Monoclinic Sr3Ni2As4 from first principles

The starting structure is that of Ba3Si2As4 (C2/c), with Si replaced by Ni, and Ba replaced by Sr.

VASP relaxed the atoms and the lattice in PBE, with PBE PAW potentials (Ni_pv, As, Sr_sv), a 520 eV cutoff, Gaussian smearing of 0.1 eV and 4×4×4 k-points along the computed cell's own vectors. The spins are collinear and spin–orbit coupling is left out, so no moment has an orbital part. An atom's moment is the part within a sphere round it, so the atoms' moments needn't add up to the cell's.

Computing times, on virtual CPUs of a shared Intel Xeon server
Method | k-points | Work | Runs | Total CPU time
PBE (VASP) | 4×4×4 | 1 cell of 18 atoms, relaxed | 9 | 10 h
A total includes any relaxation, mostly from another method's geometry, and further runs for band edges, spin states, other properties or references, whose cells and meshes can differ.

The atoms moved far, or the cell changed much in shape, as it relaxed. So its bonds may not be those of the starting structure. The PBE formation energy is against the pure elements, each relaxed by the same method, and has no fitted corrections. In a test on known compounds, such values lay typically 0.05 eV per atom from measured enthalpies, and over 0.18 in one case of ten. It doesn't show whether the crystal is stable against other compounds.

The crystal is monoclinic (C2/c). Its 18-atom cell in fractional coordinates:
a, b, c = 9.776, 9.776, 6.457 Å; α, β, γ = 99.8°, 99.8°, 126.64°
Ni 0.1707 0.5326 0.147
Ni 0.4674 0.8293 0.353
Ni 0.8293 0.4674 0.853
Ni 0.5326 0.1707 0.647
As 0.9713 0.5735 0.2289
As 0.4265 0.0287 0.2711
As 0.671 0.806 0.2606
As 0.194 0.329 0.2394
As 0.329 0.194 0.7394
As 0.806 0.671 0.7606
As 0.5735 0.9713 0.7289
As 0.0287 0.4265 0.7711
Sr 0.9442 0.0558 0.75
Sr 0.0558 0.9442 0.25
Sr 0.576 0.424 0.25
Sr 0.424 0.576 0.75
Sr 0.8087 0.1913 0.25
Sr 0.1913 0.8087 0.75

Spin moments in μB, in the same order of atoms:
PBE: 0.00 0.00 0.00 0.00 0.00 0.00 0.00 0.00 0.00 0.00 0.00 0.00 0.00 0.00 0.00 0.00 0.00 0.00

Net spin moment of the 18-atom cell: PBE gives 0.00 μB
Formation energy: PBE gives −0.591 eV/atom
Volume: PBE gives 25.45 Å³ per atom

In PBE the state given has no atom with a moment of 0.1 μB or more, and no gap or one of under 0.1 eV. Its spins started with sizes of 1.5 μB on Ni. The crystal was first relaxed from a start with parallel spins, and two other patterns of signs were then tried at that geometry. Both ended with much the same moments as the first. An order that wasn't tried may lie lower. The relaxation kept the symmetry of the atoms and their starting spins. Any distortions of under 0.02 Å were then averaged out.